Relaxed structures: NbMo17C9

A second Nb atom was put on Mo sites at different distances from the first, in Nb-doped Mo2C. All runs used one cell of 27 atoms, in which the atoms and the lattice relaxed.

NbMo17C9 (Cm), relaxed in r2SCAN:
{"group": "Cm", "cell": {"a": 10.892, "b": 9.046, "c": 7.056, "beta": 103.51}, "sites": [["C", "2a", 0.0039, 0, 0.005], ["C", "2a", 0.1667, 0.5, 0.3309], ["C", "2a", 0.3337, 0, 0.6649], ["C", "4b", 0.1651, 0.3315, 0.8315], ["C", "4b", 0.3339, 0.1674, 0.1676], ["C", "4b", 0.4988, 0.334, 0.5013], ["Mo", "2a", 0.027, 0.5, 0.8055], ["Mo", "2a", 0.1388, 0, 0.5284], ["Mo", "2a", 0.1949, 0, 0.1395], ["Mo", "2a", 0.3597, 0.5, 0.4726], ["Mo", "2a", 0.4728, 0, 0.1942], ["Mo", "4b", 0.0286, 0.1673, 0.807], ["Mo", "4b", 0.1387, 0.3318, 0.525], ["Mo", "4b", 0.1922, 0.3316, 0.1387], ["Mo", "4b", 0.3049, 0.1643, 0.8614], ["Mo", "4b", 0.3593, 0.1683, 0.473], ["Mo", "4b", 0.4761, 0.3303, 0.1961], ["Nb", "2a", 0.3071, 0.5, 0.8558]]}

NbMo17C9 (Cm), relaxed in PBEsol:
{"group": "Cm", "cell": {"a": 10.838, "b": 8.986, "c": 7.017, "beta": 103.63}, "sites": [["C", "2a", 0.0038, 0, 0.0047], ["C", "2a", 0.1666, 0.5, 0.3313], ["C", "2a", 0.3336, 0, 0.6651], ["C", "4b", 0.165, 0.3316, 0.8318], ["C", "4b", 0.334, 0.1673, 0.1674], ["C", "4b", 0.499, 0.3339, 0.5012], ["Mo", "2a", 0.027, 0.5, 0.8053], ["Mo", "2a", 0.1389, 0, 0.5286], ["Mo", "2a", 0.1951, 0, 0.1398], ["Mo", "2a", 0.3599, 0.5, 0.4714], ["Mo", "2a", 0.4729, 0, 0.1944], ["Mo", "4b", 0.0285, 0.1669, 0.8069], ["Mo", "4b", 0.1385, 0.3321, 0.5253], ["Mo", "4b", 0.1926, 0.3318, 0.1388], ["Mo", "4b", 0.3049, 0.1646, 0.8612], ["Mo", "4b", 0.3597, 0.1681, 0.4731], ["Mo", "4b", 0.4755, 0.3309, 0.1958], ["Nb", "2a", 0.307, 0.5, 0.8564]]}

NbMo17C9 (Cm), relaxed in r2SCAN+rVV10:
{"group": "Cm", "cell": {"a": 10.87, "b": 9.03, "c": 7.042, "beta": 103.5}, "sites": [["C", "2a", 0.0039, 0, 0.005], ["C", "2a", 0.1667, 0.5, 0.3309], ["C", "2a", 0.3337, 0, 0.6649], ["C", "4b", 0.1652, 0.3315, 0.8315], ["C", "4b", 0.3339, 0.1674, 0.1677], ["C", "4b", 0.4988, 0.334, 0.5013], ["Mo", "2a", 0.027, 0.5, 0.8056], ["Mo", "2a", 0.1389, 0, 0.5281], ["Mo", "2a", 0.1949, 0, 0.1398], ["Mo", "2a", 0.3597, 0.5, 0.4727], ["Mo", "2a", 0.4728, 0, 0.194], ["Mo", "4b", 0.0284, 0.1674, 0.807], ["Mo", "4b", 0.1388, 0.3317, 0.5249], ["Mo", "4b", 0.1921, 0.3315, 0.1387], ["Mo", "4b", 0.3051, 0.1644, 0.8614], ["Mo", "4b", 0.3592, 0.1684, 0.4732], ["Mo", "4b", 0.4761, 0.3302, 0.196], ["Nb", "2a", 0.3072, 0.5, 0.8557]]}

Nb2Mo16C9 (C2/m), close pair, relaxed in r2SCAN:
{"group": "C2/m", "cell": {"a": 10.947, "b": 9.052, "c": 7.063, "beta": 103.57}, "sites": [["C", "2c", 0, 0, 0.5], ["C", "4g", 0, 0.1681, 0], ["C", "4i", 0.1708, 0.5, 0.8399], ["C", "8j", 0.1676, 0.3317, 0.3359], ["Mo", "4i", 0.1387, 0, 0.0289], ["Mo", "4i", 0.1939, 0, 0.6368], ["Mo", "8j", 0.0277, 0.1656, 0.3057], ["Mo", "8j", 0.1437, 0.3292, 0.0296], ["Mo", "8j", 0.1956, 0.3318, 0.6416], ["Nb", "4i", 0.0259, 0.5, 0.3055]]}

Nb2Mo16C9 (C2/m), close pair, relaxed in PBEsol:
{"group": "C2/m", "cell": {"a": 10.893, "b": 8.993, "c": 7.022, "beta": 103.68}, "sites": [["C", "2c", 0, 0, 0.5], ["C", "4g", 0, 0.1679, 0], ["C", "4i", 0.1707, 0.5, 0.8395], ["C", "8j", 0.1678, 0.3318, 0.3356], ["Mo", "4i", 0.1385, 0, 0.0283], ["Mo", "4i", 0.1939, 0, 0.6369], ["Mo", "8j", 0.028, 0.1657, 0.306], ["Mo", "8j", 0.143, 0.3298, 0.0293], ["Mo", "8j", 0.1956, 0.3323, 0.6415], ["Nb", "4i", 0.0261, 0.5, 0.3049]]}

Nb2Mo16C9 (C2/m), close pair, relaxed in r2SCAN+rVV10:
{"group": "C2/m", "cell": {"a": 10.927, "b": 9.035, "c": 7.05, "beta": 103.57}, "sites": [["C", "2c", 0, 0, 0.5], ["C", "4g", 0, 0.1681, 0], ["C", "4i", 0.1708, 0.5, 0.8398], ["C", "8j", 0.1676, 0.3317, 0.3359], ["Mo", "4i", 0.1387, 0, 0.0285], ["Mo", "4i", 0.1939, 0, 0.637], ["Mo", "8j", 0.0276, 0.1657, 0.3059], ["Mo", "8j", 0.1438, 0.3292, 0.0295], ["Mo", "8j", 0.1954, 0.3317, 0.6417], ["Nb", "4i", 0.0259, 0.5, 0.3055]]}

Nb2Mo16C9 (C2), middle pair, relaxed in r2SCAN:
{"group": "C2", "cell": {"a": 10.883, "b": 9.062, "c": 7.106, "beta": 103.91}, "sites": [["C", "2a", 0, 0.6644, 0], ["C", "2b", 0, 0.5022, 0.5], ["C", "2b", 0, 0.8342, 0.5], ["C", "4c", 0.1642, 0.9987, 0.8301], ["C", "4c", 0.1665, 0.3313, 0.8345], ["C", "4c", 0.168, 0.1705, 0.3373], ["Mo", "4c", 0.0259, 0.8316, 0.8045], ["Mo", "4c", 0.026, 0.4981, 0.8061], ["Mo", "4c", 0.0276, 0.1688, 0.8011], ["Mo", "4c", 0.1367, 0.3324, 0.5272], ["Mo", "4c", 0.1385, 0.0013, 0.5296], ["Mo", "4c", 0.1386, 0.6682, 0.5193], ["Mo", "4c", 0.1923, 0.3366, 0.1402], ["Mo", "4c", 0.1943, 0.6643, 0.1431], ["Nb", "4c", 0.1899, 0.9979, 0.1399]]}

Nb2Mo16C9 (C2), middle pair, relaxed in PBEsol:
{"group": "C2", "cell": {"a": 10.827, "b": 9.003, "c": 7.065, "beta": 104.01}, "sites": [["C", "2a", 0, 0.6646, 0], ["C", "2b", 0, 0.502, 0.5], ["C", "2b", 0, 0.8341, 0.5], ["C", "4c", 0.1645, 0.9989, 0.8299], ["C", "4c", 0.1662, 0.3314, 0.8347], ["C", "4c", 0.1678, 0.1703, 0.3372], ["Mo", "4c", 0.0262, 0.4985, 0.8059], ["Mo", "4c", 0.0267, 0.8312, 0.8045], ["Mo", "4c", 0.0275, 0.1684, 0.8013], ["Mo", "4c", 0.1371, 0.3328, 0.5278], ["Mo", "4c", 0.1384, 0.0014, 0.529], ["Mo", "4c", 0.1387, 0.6682, 0.5207], ["Mo", "4c", 0.1927, 0.3359, 0.1403], ["Mo", "4c", 0.1944, 0.6646, 0.1423], ["Nb", "4c", 0.1903, 0.9982, 0.1396]]}

Nb2Mo16C9 (C2), middle pair, relaxed in r2SCAN+rVV10:
{"group": "C2", "cell": {"a": 10.862, "b": 9.045, "c": 7.093, "beta": 103.9}, "sites": [["C", "2a", 0, 0.6644, 0], ["C", "2b", 0, 0.5022, 0.5], ["C", "2b", 0, 0.8342, 0.5], ["C", "4c", 0.1642, 0.9987, 0.8301], ["C", "4c", 0.1665, 0.3313, 0.8345], ["C", "4c", 0.1679, 0.1705, 0.3373], ["Mo", "4c", 0.0258, 0.8317, 0.8046], ["Mo", "4c", 0.0259, 0.4981, 0.8061], ["Mo", "4c", 0.0276, 0.1688, 0.8014], ["Mo", "4c", 0.137, 0.3325, 0.5273], ["Mo", "4c", 0.1386, 0.6682, 0.5193], ["Mo", "4c", 0.1387, 0.0011, 0.5295], ["Mo", "4c", 0.1923, 0.3365, 0.1402], ["Mo", "4c", 0.1942, 0.6643, 0.1433], ["Nb", "4c", 0.1898, 0.998, 0.1399]]}

Nb2Mo16C9 (Cm), far pair, relaxed in r2SCAN:
{"group": "Cm", "cell": {"a": 10.948, "b": 9.056, "c": 7.058, "beta": 103.51}, "sites": [["C", "2a", 0.0039, 0, 0.0027], ["C", "2a", 0.167, 0.5, 0.3291], ["C", "2a", 0.3375, 0, 0.6696], ["C", "4b", 0.1659, 0.3306, 0.8325], ["C", "4b", 0.3328, 0.1667, 0.1692], ["C", "4b", 0.4972, 0.3324, 0.4995], ["Mo", "2a", 0.0279, 0.5, 0.8038], ["Mo", "2a", 0.1942, 0, 0.1382], ["Mo", "2a", 0.3594, 0.5, 0.4713], ["Mo", "2a", 0.4723, 0, 0.1957], ["Mo", "4b", 0.0275, 0.1685, 0.8067], ["Mo", "4b", 0.1366, 0.3353, 0.5258], ["Mo", "4b", 0.1916, 0.3307, 0.1393], ["Mo", "4b", 0.3075, 0.1662, 0.8636], ["Mo", "4b", 0.3614, 0.1683, 0.4742], ["Mo", "4b", 0.475, 0.3292, 0.1937], ["Nb", "2a", 0.1398, 0, 0.524], ["Nb", "2a", 0.3071, 0.5, 0.8565]]}

Nb2Mo16C9 (Cm), far pair, relaxed in PBEsol:
{"group": "Cm", "cell": {"a": 10.892, "b": 8.995, "c": 7.018, "beta": 103.62}, "sites": [["C", "2a", 0.0037, 0, 0.0027], ["C", "2a", 0.1668, 0.5, 0.3297], ["C", "2a", 0.3373, 0, 0.6696], ["C", "4b", 0.1657, 0.3308, 0.8326], ["C", "4b", 0.3331, 0.1666, 0.1688], ["C", "4b", 0.4973, 0.3323, 0.4997], ["Mo", "2a", 0.0281, 0.5, 0.8047], ["Mo", "2a", 0.1945, 0, 0.1377], ["Mo", "2a", 0.3594, 0.5, 0.4703], ["Mo", "2a", 0.4725, 0, 0.1956], ["Mo", "4b", 0.0276, 0.1681, 0.8067], ["Mo", "4b", 0.1367, 0.3349, 0.5259], ["Mo", "4b", 0.1921, 0.3309, 0.1394], ["Mo", "4b", 0.3071, 0.1662, 0.8632], ["Mo", "4b", 0.3614, 0.1679, 0.4741], ["Mo", "4b", 0.4745, 0.3299, 0.1938], ["Nb", "2a", 0.1397, 0, 0.5244], ["Nb", "2a", 0.307, 0.5, 0.857]]}

Nb2Mo16C9 (Cm), far pair, relaxed in r2SCAN+rVV10:
{"group": "Cm", "cell": {"a": 10.927, "b": 9.037, "c": 7.044, "beta": 103.52}, "sites": [["C", "2a", 0.0038, 0, 0.0027], ["C", "2a", 0.167, 0.5, 0.3292], ["C", "2a", 0.3375, 0, 0.6696], ["C", "4b", 0.1659, 0.3306, 0.8325], ["C", "4b", 0.3329, 0.1666, 0.1692], ["C", "4b", 0.4973, 0.3323, 0.4996], ["Mo", "2a", 0.0279, 0.5, 0.8041], ["Mo", "2a", 0.1942, 0, 0.1385], ["Mo", "2a", 0.3594, 0.5, 0.4714], ["Mo", "2a", 0.4723, 0, 0.1953], ["Mo", "4b", 0.0272, 0.1687, 0.8068], ["Mo", "4b", 0.1369, 0.335, 0.5257], ["Mo", "4b", 0.1914, 0.3306, 0.1394], ["Mo", "4b", 0.3076, 0.1664, 0.8635], ["Mo", "4b", 0.3611, 0.1685, 0.4743], ["Mo", "4b", 0.4752, 0.3291, 0.1936], ["Nb", "2a", 0.1398, 0, 0.5238], ["Nb", "2a", 0.3071, 0.5, 0.8564]]}
